Relaxed structures: Sn5STe4

A uniaxial stress strained Sn5STe4 along [001]. Positive strain is tensile. The atoms and the rest of the lattice relaxed, so that the only stress is the imposed one.

Sn5STe4 (I4/mmm), -1.5% uniaxial strain along [001], relaxed in PBE (VASP):
{"group": "I4/mmm", "cell": {"a": 4.47, "c": 31.024}, "sites": [["S", "2b", 0, 0, 0.5], ["Sn", "2a", 0, 0, 0], ["Sn", "4e", 0, 0, 0.2018], ["Sn", "4e", 0, 0, 0.4083], ["Te", "4e", 0, 0, 0.0998], ["Te", "4e", 0, 0, 0.3028]]}

Sn5STe4 (I4/mmm), -0.75% uniaxial strain along [001], relaxed in PBE (VASP):
{"group": "I4/mmm", "cell": {"a": 4.468, "c": 31.26}, "sites": [["S", "2b", 0, 0, 0.5], ["Sn", "2a", 0, 0, 0], ["Sn", "4e", 0, 0, 0.202], ["Sn", "4e", 0, 0, 0.4085], ["Te", "4e", 0, 0, 0.0997], ["Te", "4e", 0, 0, 0.3026]]}

Sn5STe4 (I4/mmm), +0.75% uniaxial strain along [001], relaxed in PBE (VASP):
{"group": "I4/mmm", "cell": {"a": 4.464, "c": 31.732}, "sites": [["S", "2b", 0, 0, 0.5], ["Sn", "2a", 0, 0, 0], ["Sn", "4e", 0, 0, 0.2024], ["Sn", "4e", 0, 0, 0.4091], ["Te", "4e", 0, 0, 0.0994], ["Te", "4e", 0, 0, 0.3022]]}

Sn5STe4 (I4/mmm), +1.5% uniaxial strain along [001], relaxed in PBE (VASP):
{"group": "I4/mmm", "cell": {"a": 4.462, "c": 31.969}, "sites": [["S", "2b", 0, 0, 0.5], ["Sn", "2a", 0, 0, 0], ["Sn", "4e", 0, 0, 0.2028], ["Sn", "4e", 0, 0, 0.4096], ["Te", "4e", 0, 0, 0.0992], ["Te", "4e", 0, 0, 0.3019]]}

Sn5STe4 (I4/mmm), +1.5% uniaxial strain along [001], other dimensions held, relaxed in PBE (VASP):
{"group": "I4/mmm", "cell": {"a": 4.466, "c": 31.969}, "sites": [["S", "2b", 0, 0, 0.5], ["Sn", "2a", 0, 0, 0], ["Sn", "4e", 0, 0, 0.2028], ["Sn", "4e", 0, 0, 0.4096], ["Te", "4e", 0, 0, 0.0992], ["Te", "4e", 0, 0, 0.3018]]}
